Relaxed structures from a DFT study of Sn on Zn's site in ZnTe (F-43m)

They can include metastable forms and reference structures, such as a clean host or a free molecule. Learned potentials proposed many of the starting structures, and made any amorphous part.

A periodic cell (SnTe27Zn26, charge +2), relaxed in r2SCAN+rVV10:
54
Lattice="9.1221 0 -9.1221 0 9.1221 -9.1221 9.1221 9.1221 0" pbc="T T T"
Te 13.699 13.697 -16.701
Te 16.655 16.633 -16.658
Te 10.767 10.745 -16.593
Te 10.643 7.596 -13.653
Te 7.606 10.632 -13.664
Te 13.688 10.673 -13.678
Te 10.666 13.696 -13.669
Te 16.704 13.695 -13.693
Te 13.684 16.713 -13.684
Zn 6.092 6.108 -12.15
Zn 9.122 9.127 -12.139
Zn 12.144 12.157 -12.136
Te 16.603 10.729 -10.767
Te 13.67 13.697 -10.661
Te 10.706 16.634 -10.714
Te 10.633 4.571 -10.634
Te 7.602 7.604 -10.639
Te 13.654 7.592 -10.645
Te 4.574 10.632 -10.634
Te 10.638 10.634 -10.637
Te 7.6 13.646 -10.645
Sn 9.129 0.058 -9.115
Zn 6.017 3.104 -9.058
Zn 9.122 6.11 -9.122
Zn 6.101 9.127 -9.119
Zn 12.144 9.125 -9.12
Zn 9.123 12.148 -9.119
Zn 3.085 6.037 -9.041
Te 7.606 4.571 -7.611
Te 4.587 7.596 -7.599
Te 10.639 7.603 -7.605
Te 7.606 10.634 -7.605
Te 13.666 10.631 -7.609
Te 10.644 13.649 -7.6
Zn 3.052 3.039 -6.072
Zn 6.072 6.059 -6.075
Zn 12.154 6.111 -6.092
Zn 9.123 9.125 -6.101
Zn 6.107 12.158 -6.101
Zn 6.034 0.065 -6.033
Zn 9.05 3.113 -6.008
Zn 0.082 6.035 -6.032
Zn 3.109 9.038 -6.01
Te 4.559 4.544 -4.561
Te 7.6 7.591 -4.592
Te 10.636 10.632 -4.581
Zn 3.091 0.067 -3.091
Zn 0.068 3.104 -3.107
Zn 9.04 6.032 -3.085
Zn 6.018 9.028 -3.106
Zn 6.068 3.038 -3.048
Zn 3.047 6.058 -3.047
Zn 3.108 3.111 -0.064
Zn 6.038 6.034 -0.083

A periodic cell (SnTe27Zn26), relaxed in r2SCAN+rVV10:
54
Lattice="9.1221 0 -9.1221 0 9.1221 -9.1221 9.1221 9.1221 0" pbc="T T T"
Zn 12.022 12.032 -18.173
Zn 15.108 15.126 -18.135
Te 10.385 10.409 -16.977
Te 13.578 13.58 -16.713
Te 16.568 16.608 -16.475
Zn 12.017 9.213 -15.346
Zn 9.195 12.037 -15.337
Zn 15.193 12.171 -15.199
Zn 12.177 15.202 -15.189
Zn 9.174 6.063 -15.118
Zn 6.051 9.205 -15.077
Te 13.585 10.649 -13.78
Te 10.652 13.587 -13.781
Te 10.672 7.637 -13.664
Te 16.72 13.671 -13.671
Te 13.707 16.708 -13.656
Te 7.643 10.692 -13.643
Zn 3.165 9.205 -12.188
Zn 15.13 9.246 -12.237
Zn 12.169 12.173 -12.172
Zn 9.235 15.138 -12.25
Zn 6.119 6.094 -12.127
Zn 12.188 6.126 -12.136
Zn 9.139 9.142 -12.14
Zn 6.121 12.212 -12.123
Te 10.886 16.617 -10.786
Te 16.629 10.853 -10.733
Te 10.686 4.59 -10.608
Te 7.624 7.615 -10.62
Te 13.722 7.641 -10.604
Te 4.601 10.693 -10.599
Te 10.664 10.657 -10.62
Te 7.648 13.733 -10.596
Te 13.695 13.676 -10.645
Zn 3.129 6.068 -9.069
Zn 9.143 6.104 -9.101
Zn 6.104 9.143 -9.104
Zn 12.185 9.162 -9.082
Zn 9.157 12.184 -9.088
Zn 6.059 3.133 -9.042
Te 7.636 4.592 -7.556
Te 4.581 7.641 -7.568
Te 10.667 7.618 -7.58
Te 7.625 10.658 -7.58
Te 13.7 10.672 -7.557
Te 10.669 13.711 -7.577
Zn 6.111 6.131 -6.054
Zn 9.165 9.163 -6.062
Zn 3.078 3.097 -6.046
Te 4.6 4.602 -4.524
Te 7.643 7.647 -4.521
Te 10.689 10.672 -4.543
Zn 0.08 3.127 -3.06
Sn 8.136 8.102 -0.975

A periodic cell (SnTe27Zn26, charge -2), relaxed in r2SCAN+rVV10:
54
Lattice="9.1221 0 -9.1221 0 9.1221 -9.1221 9.1221 9.1221 0" pbc="T T T"
Zn 12.047 12.116 -18.095
Te 10.484 10.496 -16.814
Te 13.642 13.617 -16.813
Te 15.946 16.13 -15.914
Zn 12.12 9.206 -15.217
Zn 15.164 12.287 -15.155
Zn 12.226 15.114 -15.233
Te 10.652 13.571 -13.756
Te 10.662 7.635 -13.654
Te 13.699 10.635 -13.702
Te 7.564 10.688 -13.636
Te 16.813 13.616 -13.631
Te 13.57 16.695 -13.569
Zn 9.186 15.126 -12.251
Zn 9.088 9.13 -12.156
Zn 12.169 12.123 -12.168
Zn 15.238 15.113 -12.219
Zn 12.121 6.049 -12.123
Zn 15.212 9.206 -12.118
Zn 18.102 12.112 -12.043
Te 10.91 16.588 -10.906
Te 13.642 7.64 -10.664
Te 13.755 13.572 -10.653
Te 10.616 4.513 -10.615
Te 7.571 7.58 -10.649
Te 10.611 10.642 -10.622
Te 4.554 10.701 -10.591
Te 7.634 13.739 -10.635
Te 16.793 10.508 -10.484
Zn 12.259 15.126 -9.18
Zn 6.142 2.98 -9.107
Zn 9.132 6.096 -9.128
Zn 6.098 9.15 -9.12
Zn 12.145 9.138 -9.09
Zn 9.116 12.2 -9.101
Sn 8.922 17.136 -8.984
Te 7.59 4.573 -7.587
Te 4.541 7.617 -7.619
Te 10.65 7.581 -7.569
Te 7.588 10.675 -7.578
Te 13.627 10.688 -7.563
Te 10.643 13.746 -7.624
Zn 0.327 6.859 -6.701
Zn 9.12 2.971 -6.149
Zn 2.977 3.111 -6.062
Zn 6.081 6.144 -6.073
Zn 9.127 9.146 -6.086
Zn 5.942 0.108 -5.946
Te 4.555 4.589 -4.552
Te 7.62 7.617 -4.531
Te 10.595 10.695 -4.543
Zn 3.085 0.167 -3.073
Zn 6.073 3.111 -2.977
Zn 6.626 6.788 -0.273

A periodic cell (SnTe27Zn26, charge -4), relaxed in r2SCAN+rVV10:
54
Lattice="9.1221 0 -9.1221 0 9.1221 -9.1221 9.1221 9.1221 0" pbc="T T T"
Zn 12.107 12.124 -18.185
Zn 15.139 15.148 -18.182
Te 16.476 16.852 -16.765
Te 10.539 10.636 -16.715
Te 13.655 13.602 -16.692
Zn 12.192 9.254 -15.213
Zn 9.188 12.165 -15.174
Zn 12.221 15.132 -15.089
Zn 15.127 18.237 -15.132
Te 16.901 13.797 -13.885
Te 10.622 7.633 -13.779
Te 7.571 10.665 -13.673
Te 13.733 10.671 -13.682
Te 10.574 13.647 -13.673
Te 13.758 16.696 -13.69
Zn 18.07 12.193 -12.253
Zn 15.234 14.997 -12.322
Zn 12.09 6.101 -12.191
Zn 9.089 9.106 -12.183
Zn 12.226 12.252 -12.191
Zn 15.228 9.184 -12.135
Zn 6.056 12.157 -12.129
Zn 8.982 15.72 -11.443
Te 11.654 15.95 -11.349
Te 10.601 4.523 -10.666
Te 7.568 7.534 -10.698
Te 13.653 7.583 -10.66
Te 10.646 10.616 -10.689
Te 4.527 10.615 -10.615
Te 16.709 10.68 -10.608
Te 7.568 13.634 -10.568
Te 13.828 13.583 -10.632
Sn 9.529 17.611 -9.71
Zn 9.109 6.086 -9.119
Zn 6.061 9.063 -9.136
Zn 12.133 9.121 -9.104
Zn 9.117 12.091 -9.098
Zn 15.203 12.108 -9.114
Zn 2.362 6.779 -8.79
Te 7.595 4.539 -7.576
Te 10.667 7.542 -7.561
Te 4.561 7.594 -7.552
Te 7.608 10.54 -7.581
Te 13.64 10.639 -7.566
Te 10.679 13.546 -7.633
Zn 0.598 6.906 -7.075
Zn 6.115 6.093 -6.048
Zn 9.147 9.072 -6.001
Zn 12.106 12.1 -6.017
Zn 6.188 12.2 -6.02
Te 4.534 4.549 -4.549
Te 7.622 7.557 -4.458
Te 10.636 10.581 -4.448
Zn 2.279 0.293 -2.172

A periodic cell (SnTe27Zn26, charge -3, atomic moments summing to 0.5 μB), relaxed in r2SCAN+rVV10:
54
Lattice="9.1221 0 -9.1221 0 9.1221 -9.1221 9.1221 9.1221 0" pbc="T T T"
Zn 12.094 12.145 -18.089
Te 10.527 10.549 -16.845
Te 13.661 13.652 -16.804
Te 15.88 16.134 -15.86
Zn 9.176 12.112 -15.29
Zn 12.094 9.222 -15.239
Zn 12.241 15.14 -15.21
Zn 15.152 12.284 -15.149
Te 10.663 7.609 -13.683
Te 13.694 10.624 -13.704
Te 7.612 10.668 -13.684
Te 10.658 13.6 -13.736
Te 16.806 13.654 -13.665
Te 13.537 16.744 -13.539
Zn 9.102 9.102 -12.183
Zn 12.173 12.12 -12.175
Zn 9.173 15.122 -12.199
Zn 15.214 15.141 -12.242
Zn 12.136 6.065 -12.131
Zn 15.232 9.229 -12.095
Zn 18.086 12.147 -12.089
Zn 6.099 12.161 -12.136
Te 10.799 16.617 -10.797
Te 7.568 7.584 -10.655
Te 13.681 7.613 -10.663
Te 13.732 13.604 -10.664
Te 7.618 13.657 -10.659
Te 10.628 4.526 -10.629
Te 10.628 10.609 -10.633
Te 4.547 10.686 -10.602
Te 16.824 10.561 -10.526
Zn 15.28 12.123 -9.17
Zn 12.206 15.125 -9.172
Zn 9.139 6.097 -9.137
Zn 6.075 9.141 -9.115
Zn 12.18 9.105 -9.101
Zn 9.122 12.169 -9.112
Sn 8.803 17.118 -8.816
Te 7.595 4.575 -7.594
Te 4.527 7.6 -7.614
Te 10.652 7.587 -7.568
Te 7.581 10.658 -7.575
Te 13.675 10.671 -7.606
Te 10.673 13.656 -7.613
Zn 0.294 6.72 -6.688
Zn 6.078 6.133 -6.068
Zn 9.121 9.142 -6.065
Zn 12.144 12.166 -6.081
Zn 5.953 0.117 -5.955
Te 4.564 4.56 -4.557
Te 7.615 7.605 -4.518
Te 10.602 10.688 -4.537
Zn 3.004 0.116 -3.001
Zn 6.662 6.706 -0.262

A periodic cell (SnTe27Zn26, charge -1, atomic moments summing to 0.5 μB), relaxed in r2SCAN+rVV10:
54
Lattice="9.1221 0 -9.1221 0 9.1221 -9.1221 9.1221 9.1221 0" pbc="T T T"
Zn 12.022 12.022 -18.154
Zn 15.102 15.157 -18.133
Te 10.413 10.386 -16.954
Te 13.601 13.554 -16.703
Te 16.477 16.605 -16.421
Zn 12.065 9.25 -15.301
Zn 9.215 12.025 -15.342
Zn 12.181 15.173 -15.185
Zn 9.139 6.107 -15.139
Zn 15.181 12.136 -15.147
Te 10.662 13.559 -13.761
Te 10.66 7.641 -13.673
Te 13.692 10.541 -13.671
Te 7.619 10.701 -13.653
Te 16.734 13.675 -13.683
Te 13.701 16.693 -13.666
Zn 9.237 15.166 -12.255
Zn 9.121 9.146 -12.156
Zn 12.217 12.138 -12.184
Zn 6.106 6.071 -12.141
Zn 12.162 6.136 -12.13
Zn 6.124 12.245 -12.121
Te 10.947 16.613 -10.878
Te 16.643 10.949 -10.718
Te 10.688 4.574 -10.612
Te 7.611 7.603 -10.633
Te 13.644 7.609 -10.573
Te 4.593 10.701 -10.624
Te 10.642 10.669 -10.632
Te 13.682 13.678 -10.636
Te 7.638 13.759 -10.606
Zn 3.108 6.108 -9.104
Zn 9.127 6.079 -9.115
Zn 6.09 9.147 -9.122
Zn 12.13 9.145 -9.096
Zn 9.133 12.207 -9.111
Zn 6.044 3.137 -9.032
Te 7.63 4.574 -7.552
Te 4.573 7.643 -7.582
Te 10.657 7.586 -7.585
Te 7.614 10.67 -7.6
Te 13.667 10.668 -7.572
Te 10.649 13.747 -7.595
Zn 3.057 3.116 -6.065
Zn 6.113 6.139 -6.077
Zn 9.149 9.148 -6.111
Zn 6.011 0.095 -5.95
Te 7.673 7.612 -4.596
Te 10.675 10.668 -4.575
Te 4.585 4.619 -4.536
Zn 3.175 0.093 -3.109
Zn 0.09 3.132 -3.073
Zn 6.178 9.096 -2.942
Sn 8.256 8.27 -0.857

A periodic cell (SnTe27Zn26, charge +1, atomic moments summing to 0.7 μB), relaxed in r2SCAN+rVV10:
54
Lattice="9.1221 0 -9.1221 0 9.1221 -9.1221 9.1221 9.1221 0" pbc="T T T"
Te 13.687 13.683 -16.71
Te 10.784 10.793 -16.58
Te 16.577 16.594 -16.569
Te 10.641 7.594 -13.668
Te 7.599 10.635 -13.667
Te 13.684 10.646 -13.682
Te 10.653 13.682 -13.679
Te 16.711 13.682 -13.687
Te 13.683 16.702 -13.683
Zn 6.092 6.094 -12.152
Zn 12.155 12.157 -12.152
Zn 9.124 9.126 -12.149
Te 16.581 10.799 -10.785
Te 10.796 16.594 -10.79
Te 13.679 13.683 -10.656
Te 10.642 4.573 -10.642
Te 7.602 7.601 -10.64
Te 13.671 7.594 -10.64
Te 4.574 10.635 -10.642
Te 10.64 10.637 -10.64
Te 7.603 13.671 -10.64
Sn 9.121 0.007 -9.123
Zn 6.024 3.098 -9.071
Zn 3.082 6.041 -9.081
Zn 9.122 6.099 -9.12
Zn 6.092 9.126 -9.119
Zn 12.153 9.125 -9.122
Zn 9.123 12.158 -9.12
Te 7.599 4.573 -7.602
Te 4.573 7.594 -7.603
Te 10.64 7.6 -7.604
Te 7.603 10.637 -7.604
Te 13.67 10.635 -7.602
Te 10.641 13.67 -7.604
Zn 3.043 3.045 -6.08
Zn 6.073 6.074 -6.072
Zn 12.154 6.094 -6.089
Zn 9.121 9.125 -6.092
Zn 6.091 12.158 -6.088
Zn 6.025 0.045 -6.023
Zn 9.067 3.097 -6.024
Zn 0.043 6.042 -6.039
Zn 3.084 9.069 -6.036
Te 4.559 4.548 -4.561
Te 7.602 7.594 -4.574
Te 10.643 10.634 -4.576
Zn 3.099 0.045 -3.098
Zn 0.053 3.097 -3.096
Zn 9.082 6.046 -3.076
Zn 6.043 9.071 -3.078
Zn 6.079 3.047 -3.04
Zn 3.05 6.074 -3.046
Zn 3.097 3.098 -0.051
Zn 6.045 6.046 -0.037

A periodic cell (SnTe27Zn26), relaxed in r2SCAN+rVV10:
54
Lattice="9.1221 0 -9.1221 0 9.1221 -9.1221 9.1221 9.1221 0" pbc="T T T"
Zn 12.001 12.023 -18.206
Zn 15.112 15.157 -18.113
Te 10.354 10.375 -16.978
Te 13.558 13.569 -16.725
Te 16.508 16.604 -16.386
Zn 12.001 9.163 -15.333
Zn 9.133 12.026 -15.331
Zn 15.167 12.16 -15.2
Zn 12.158 15.187 -15.186
Zn 9.143 6.063 -15.09
Te 13.566 10.622 -13.776
Te 10.614 13.579 -13.777
Te 16.694 13.654 -13.669
Te 13.679 16.705 -13.657
Te 10.65 7.619 -13.64
Te 7.616 10.697 -13.611
Zn 9.191 3.142 -12.187
Zn 15.13 9.236 -12.208
Zn 12.146 12.165 -12.178
Zn 9.229 15.172 -12.222
Zn 6.087 6.083 -12.135
Zn 12.203 6.145 -12.108
Zn 9.12 9.139 -12.126
Zn 6.137 12.267 -12.085
Te 16.575 10.917 -10.763
Te 10.956 16.606 -10.816
Te 10.665 4.6 -10.61
Te 7.596 7.603 -10.624
Te 13.729 7.653 -10.579
Te 4.61 10.701 -10.599
Te 10.645 10.659 -10.61
Te 13.669 13.663 -10.646
Te 7.657 13.779 -10.564
Zn 3.13 6.06 -9.061
Zn 9.124 6.113 -9.094
Zn 6.097 9.139 -9.097
Zn 12.169 9.164 -9.074
Zn 9.149 12.194 -9.078
Zn 6.035 3.152 -9.031
Te 7.612 4.602 -7.55
Te 4.581 7.625 -7.562
Te 10.652 7.619 -7.57
Te 7.618 10.66 -7.578
Te 13.685 10.681 -7.551
Te 10.652 13.733 -7.562
Zn 9.152 9.168 -6.052
Zn 3.067 3.116 -6.044
Zn 6.117 6.15 -6.016
Zn 6.014 0.112 -5.919
Te 4.593 4.613 -4.508
Te 7.644 7.661 -4.492
Te 10.681 10.683 -4.539
Zn 3.175 0.111 -3.073
Sn 8.365 8.349 -0.705

A periodic cell (SnTe27Zn26), relaxed in r2SCAN+rVV10:
54
Lattice="9.1221 0 -9.1221 0 9.1221 -9.1221 9.1221 9.1221 0" pbc="T T T"
Zn 15.139 15.189 -18.13
Te 10.399 10.382 -16.974
Te 13.577 13.573 -16.76
Te 16.463 16.589 -16.334
Zn 12.044 9.129 -15.326
Zn 9.128 12.034 -15.33
Zn 15.169 12.157 -15.221
Zn 12.16 15.173 -15.224
Zn 9.151 6.06 -15.105
Te 13.593 10.611 -13.78
Te 10.625 13.582 -13.79
Te 16.702 13.652 -13.696
Te 13.686 16.687 -13.693
Te 10.657 7.619 -13.648
Te 7.62 10.706 -13.618
Zn 6.101 6.084 -12.16
Zn 15.168 9.216 -12.201
Zn 12.16 12.159 -12.2
Zn 9.249 15.193 -12.227
Zn 12.22 6.149 -12.117
Zn 9.131 9.143 -12.135
Zn 6.157 12.296 -12.088
Te 11.03 16.594 -10.893
Te 16.57 10.939 -10.793
Te 13.688 13.658 -10.673
Te 10.672 4.6 -10.633
Te 7.605 7.603 -10.642
Te 13.741 7.659 -10.59
Te 4.628 10.699 -10.637
Te 10.652 10.668 -10.626
Te 7.676 13.819 -10.575
Zn 3.155 6.062 -9.104
Zn 9.132 6.107 -9.115
Zn 6.107 9.143 -9.118
Zn 12.175 9.166 -9.096
Zn 9.151 12.211 -9.1
Zn 6.038 3.157 -9.042
Te 7.622 4.604 -7.564
Te 4.604 7.616 -7.587
Te 10.658 7.617 -7.596
Te 7.626 10.666 -7.604
Te 13.677 10.695 -7.566
Te 10.663 13.754 -7.595
Zn 3.058 3.134 -6.062
Zn 9.155 9.165 -6.079
Zn 6.134 6.153 -6.018
Zn 5.992 0.135 -5.919
Te 10.684 10.688 -4.571
Te 4.601 4.618 -4.524
Te 7.664 7.664 -4.502
Zn 3.203 0.119 -3.136
Zn 0.073 3.139 -3.091
Sn 8.588 8.514 -0.526
Zn 2.912 2.909 -0.016

A periodic cell (SnTe27Zn26, charge -1, atomic moments summing to 0.5 μB), relaxed in r2SCAN+rVV10:
54
Lattice="9.1221 0 -9.1221 0 9.1221 -9.1221 9.1221 9.1221 0" pbc="T T T"
Zn 12.017 12.013 -18.126
Zn 15.075 15.151 -18.134
Te 10.424 10.371 -16.911
Te 13.597 13.532 -16.682
Te 16.4 16.568 -16.38
Zn 9.214 12.031 -15.324
Zn 12.08 9.263 -15.241
Zn 12.186 15.166 -15.175
Zn 9.119 6.114 -15.137
Zn 15.167 12.116 -15.118
Te 10.639 7.637 -13.656
Te 10.679 13.533 -13.744
Te 16.727 13.662 -13.674
Te 13.741 10.5 -13.605
Te 7.613 10.712 -13.633
Te 13.699 16.689 -13.648
Zn 9.235 15.152 -12.266
Zn 12.229 12.107 -12.167
Zn 6.114 6.066 -12.126
Zn 12.144 6.132 -12.123
Zn 9.099 9.144 -12.134
Te 10.978 16.571 -10.923
Te 16.66 10.985 -10.692
Te 10.691 4.559 -10.597
Te 7.606 7.597 -10.603
Te 13.632 7.59 -10.559
Te 4.59 10.705 -10.611
Te 10.629 10.666 -10.615
Te 13.691 13.661 -10.626
Te 7.634 13.788 -10.599
Zn 3.118 6.103 -9.101
Zn 9.136 6.068 -9.102
Zn 12.124 9.144 -9.084
Zn 6.083 9.153 -9.099
Zn 9.13 12.232 -9.105
Zn 6.051 3.15 -9.011
Te 4.561 7.644 -7.566
Te 10.662 7.578 -7.572
Te 7.617 10.676 -7.59
Te 13.659 10.671 -7.568
Te 10.641 13.763 -7.589
Te 7.633 4.576 -7.528
Zn 3.047 3.122 -6.064
Zn 6.105 6.146 -6.065
Zn 9.142 9.143 -6.106
Zn 5.996 0.117 -5.919
Te 7.681 7.594 -4.587
Te 10.665 10.665 -4.573
Te 4.572 4.619 -4.531
Zn 3.176 0.108 -3.102
Zn 0.088 3.14 -3.071
Zn 6.121 3.141 -2.98
Zn 6.258 9.023 -2.841
Sn 8.357 8.322 -0.75

A periodic cell (SnTe27Zn26, charge -1, atomic moments summing to 0.5 μB), relaxed in r2SCAN+rVV10:
54
Lattice="9.1221 0 -9.1221 0 9.1221 -9.1221 9.1221 9.1221 0" pbc="T T T"
Zn 12.004 12.072 -18.154
Te 10.437 10.409 -16.909
Te 13.566 13.598 -16.707
Te 16.295 16.611 -16.303
Zn 12.048 9.17 -15.281
Zn 9.187 12.059 -15.328
Zn 15.142 12.159 -15.178
Zn 12.153 15.204 -15.161
Zn 9.013 6.109 -15.1
Te 10.606 13.59 -13.761
Te 10.598 7.622 -13.661
Te 13.621 10.587 -13.706
Te 13.688 16.752 -13.676
Te 7.598 10.744 -13.634
Te 16.684 13.607 -13.616
Zn 12.158 12.175 -12.186
Zn 15.177 15.205 -12.15
Zn 9.086 3.018 -12.084
Zn 12.127 6.124 -12.131
Zn 9.085 9.161 -12.145
Zn 15.194 9.162 -12.141
Te 11.17 16.483 -11.157
Te 10.621 4.563 -10.618
Te 7.577 7.61 -10.634
Te 13.658 7.621 -10.61
Te 16.775 10.541 -10.588
Te 4.579 10.744 -10.609
Te 10.618 10.675 -10.624
Te 13.749 13.581 -10.635
Te 7.597 13.785 -10.593
Sn 8.853 17.097 -9.503
Zn 3.129 6.083 -9.173
Zn 6.16 2.993 -9.125
Zn 9.104 6.101 -9.105
Zn 6.066 9.155 -9.124
Zn 12.139 9.155 -9.099
Zn 9.099 12.212 -9.113
Zn 15.091 6.09 -9.022
Te 7.603 4.554 -7.59
Te 4.55 7.623 -7.608
Te 10.637 7.609 -7.581
Te 7.588 10.673 -7.595
Te 13.614 10.738 -7.595
Te 10.562 13.843 -7.643
Zn 2.966 3.203 -6.133
Zn 6.087 6.118 -6.094
Zn 9.119 9.153 -6.08
Zn 5.934 0.225 -5.93
Te 4.537 4.623 -4.556
Te 7.598 7.625 -4.565
Te 10.621 10.739 -4.607
Zn 3.179 0.245 -3.172
Zn 9.145 6.093 -3.1
Zn 6.092 3.163 -2.994

A periodic cell (SnTe27Zn26, charge -2), relaxed in r2SCAN+rVV10:
54
Lattice="9.1221 0 -9.1221 0 9.1221 -9.1221 9.1221 9.1221 0" pbc="T T T"
Zn 12.085 12.091 -18.182
Zn 15.107 15.128 -18.146
Te 10.538 10.485 -16.854
Te 13.607 13.578 -16.668
Te 16.479 16.613 -16.474
Zn 9.283 12.109 -15.278
Zn 12.142 9.207 -15.227
Zn 12.146 15.139 -15.086
Zn 18.183 15.135 -15.122
Te 13.84 16.697 -13.765
Te 10.626 7.605 -13.686
Te 7.655 10.699 -13.658
Te 10.554 13.629 -13.66
Te 13.659 10.632 -13.64
Te 16.73 13.575 -13.607
Zn 12.173 6.136 -12.148
Zn 9.131 9.142 -12.13
Zn 15.251 9.19 -12.144
Zn 6.133 12.215 -12.138
Zn 12.233 12.282 -12.139
Zn 15.178 15.096 -12.099
Te 11.563 16.146 -11.35
Te 10.666 4.564 -10.631
Te 7.603 7.582 -10.643
Te 13.717 7.609 -10.61
Te 16.901 10.485 -10.576
Te 4.599 10.692 -10.638
Te 10.665 10.668 -10.628
Te 7.601 13.71 -10.582
Te 13.783 13.597 -10.515
Sn 9.15 17.048 -9.529
Zn 15.354 12.078 -9.221
Zn 9.125 6.086 -9.095
Zn 6.074 9.118 -9.13
Zn 12.17 9.14 -9.101
Zn 9.138 12.183 -9.092
Zn 2.309 6.971 -8.711
Te 7.644 4.506 -7.597
Te 4.568 7.624 -7.569
Te 10.688 7.571 -7.572
Te 7.616 10.629 -7.602
Te 13.702 10.691 -7.624
Te 10.625 13.752 -7.6
Zn 3.054 3.121 -6.132
Zn 6.112 6.047 -6.116
Zn 9.157 9.121 -6.083
Zn 6.067 0.164 -6.026
Zn 6.076 12.118 -6.044
Te 7.583 7.62 -4.593
Te 10.686 10.677 -4.605
Te 4.575 4.582 -4.548
Zn 3.201 0.125 -3.172
Zn 0.032 2.981 -2.976
Zn 9.038 6.506 -2.728

A periodic cell (SnTe64Zn63, charge +2), relaxed in r2SCAN+rVV10:
128
Lattice="-12.1628 0 12.1628 0 12.1628 12.1628 -12.1628 12.1628 0" pbc="T T T"
Zn -6.089 6.09 0.021
Zn -3.12 3.116 0.069
Zn -9.059 9.058 0.077
Zn -3.105 0.07 3.103
Zn -6.096 3.056 3.055
Zn -0.07 3.117 3.118
Zn -9.102 6.063 3.06
Zn -3.057 6.094 3.054
Zn -12.083 9.057 3.106
Zn -6.064 9.102 3.059
Zn -9.048 12.087 3.116
Te -4.562 4.56 4.561
Te -7.598 7.597 4.564
Te -10.637 10.638 4.59
Te -13.682 13.682 4.584
Zn -6.081 0.025 6.08
Zn -9.105 3.057 6.065
Zn -3.058 3.057 6.095
Zn -12.141 6.09 6.074
Zn -6.083 6.076 6.08
Zn -0.022 6.091 6.088
Zn -15.201 9.131 6.093
Zn -9.103 9.101 6.099
Zn -3.062 9.101 6.063
Zn -6.081 12.141 6.081
Zn -12.163 12.165 6.115
Zn -9.127 15.205 6.099
Te -7.601 4.56 7.601
Te -10.641 7.603 7.606
Te -4.566 7.595 7.597
Te -13.684 10.64 7.607
Te -7.603 10.64 7.605
Te -16.72 13.684 7.606
Te -10.639 13.684 7.606
Te -13.684 16.719 7.604
Zn -12.093 3.115 9.042
Zn -3.115 12.085 9.045
Zn -9.058 0.072 9.055
Zn -6.068 3.056 9.106
Zn -15.203 6.102 9.123
Zn -9.108 6.094 9.107
Zn -3.062 6.063 9.101
Zn -18.232 9.131 9.124
Zn -12.159 9.127 9.125
Zn -6.099 9.101 9.102
Zn -0.079 9.056 9.056
Zn -15.2 12.168 9.126
Zn -9.127 12.159 9.125
Zn -12.168 15.201 9.126
Zn -6.1 15.204 9.125
Zn -9.127 18.233 9.127
Te -10.644 4.578 10.642
Te -13.685 7.604 10.64
Te -7.605 7.602 10.641
Te -16.719 10.639 10.642
Te -10.642 10.641 10.642
Te -4.587 10.638 10.637
Te -19.743 13.682 10.644
Te -13.683 13.683 10.643
Te -7.606 13.684 10.638
Te -16.722 16.719 10.642
Te -10.64 16.718 10.64
Te -13.687 19.734 10.638
Zn -9.046 3.117 12.093
Zn -6.075 6.09 12.141
Zn -3.105 9.057 12.085
Sn -12.163 0.029 12.16
Zn -12.164 6.114 12.162
Zn -15.2 9.127 12.166
Zn -9.127 9.127 12.158
Zn -18.212 12.165 12.163
Zn -12.163 12.165 12.162
Zn -6.116 12.163 12.159
Zn -15.2 15.201 12.158
Zn -9.126 15.201 12.166
Zn -12.164 18.212 12.162
Te -13.683 4.577 13.682
Te -16.72 7.602 13.684
Te -10.641 7.603 13.684
Te -19.737 10.638 13.688
Te -13.683 10.641 13.683
Te -7.606 10.639 13.684
Te -16.721 13.684 13.686
Te -10.642 13.682 13.683
Te -4.585 13.68 13.679
Te -19.75 16.738 13.695
Te -13.685 16.718 13.685
Te -7.604 16.719 13.683
Te -10.638 19.733 13.687
Te -16.726 19.761 13.692
Te -22.706 13.772 13.783
Te -13.754 22.719 13.758
Zn -9.124 6.102 15.201
Zn -12.168 9.126 15.198
Zn -6.094 9.131 15.2
Zn -15.201 12.159 15.198
Zn -9.126 12.168 15.198
Zn -18.226 15.205 15.199
Zn -12.159 15.201 15.198
Zn -15.199 18.233 15.197
Te -13.685 7.602 16.72
Te -16.721 10.64 16.721
Te -10.641 10.638 16.718
Te -19.754 13.697 16.734
Te -13.687 13.684 16.719
Te -7.605 13.684 16.719
Te -22.793 16.738 16.739
Te -16.723 16.728 16.723
Te -10.642 16.719 16.721
Te -19.763 19.769 16.725
Te -13.692 19.761 16.727
Te -16.731 22.801 16.731
Zn -9.125 9.131 18.231
Zn -12.165 12.163 18.207
Zn -15.2 15.204 18.224
Zn -18.245 18.251 18.244
Te -13.687 10.637 19.735
Te -10.645 13.681 19.738
Te -13.695 16.738 19.749
Te -16.734 13.697 19.753
Te -19.765 16.728 19.765
Te -22.795 19.761 19.762
Te -16.726 19.769 19.763
Te -19.756 22.801 19.756
Te -13.785 13.775 22.703
Te -22.731 22.72 22.73
Te -16.739 16.738 22.792
Te -19.762 19.761 22.796
